SrAgGaGe2 (I-4m2)

This crystal was built from SrMgGaGe2 (I-4m2) by replacing Mg by Ag.

Method
PBEsol: plane-wave DFT (our DFT code), gave the structure
HSE06: hybrid DFT (our DFT code), relaxed for itself

Computing times, on virtual CPUs of a shared AMD EPYC server
Method | k-points | One run
PBEsol (our DFT code) | 9×9×9 | 43 s on 1 CPU
r2SCAN (our DFT code) | 9×9×9 | 34 s on 1 CPU
OFR2 (VASP) | 9×9×9 | not given
HSE06 (our DFT code) | 7×7×7 | 61 s on 4 CPUs
One run is the wall time to compute the 5-atom cell from scratch, at fixed geometry with those k-points, plus any analysis of its bands, orbitals and charges, which differs between methods.

A machine-learned potential finds that this structure, once disturbed, distorts and gains at least 9 meV per atom. The plasma energy is the unscreened one, from the bands' slopes on the Fermi surface, which was sampled on a fine grid of its own, and not on the k-mesh. It is not the plasmon's energy, which is shifted by transitions between bands. Among metals that have been measured, Drude fits to optical data mostly come within 10% of such values for simple and noble metals. They are up to about 40% lower for transition metals and their compounds, and lower still for strongly correlated ones. The mean over directions is a root mean square. The product ρλ of resistivity and mean free path follows from the Fermi surface alone, which was sampled on a fine grid of its own, and not on the k-mesh. It assumes one mean free path λ for all electrons, and gives neither ρ nor λ by itself. The smaller it is, the less resistivity a thin film's or wire's surfaces add. As a guide to real films it is rough: among metals that have been measured, fits to resistivity against thickness match it for some, and are larger for most, at times tenfold. The mean over directions is a harmonic one. HSE06 tends to make a metal's bands too wide and its moments too large, so a GGA is often nearer to measurement.

Structure
The crystal is tetragonal, I-4m2 (No. 119), with a = 4.471 Å, c = 10.562 Å. Its sites are Ag 2d (1/2, 0, 1/4); Ga 2c (0, 1/2, 1/4); Ge 4e (0, 0, 0.3825); Sr 2a (0, 0, 0).

Properties
Property | PBEsol | HSE06
Formation energy (eV/atom) | −0.369 | −0.328
Volume per atom (Å³) | 21.11 | 21.90
Drude plasma energy (mean over directions), in eV | 3.30 | n/a
Resistivity times mean free path, ρλ (mean over directions), in 10⁻¹⁶ Ω m² | 30.3 | n/a

It has no band gap in PBEsol. It has none in HSE06 either.

Stability
At 0 K, PBEsol finds it unstable, with imaginary vibration at the zone centre (down to 53i cm⁻¹).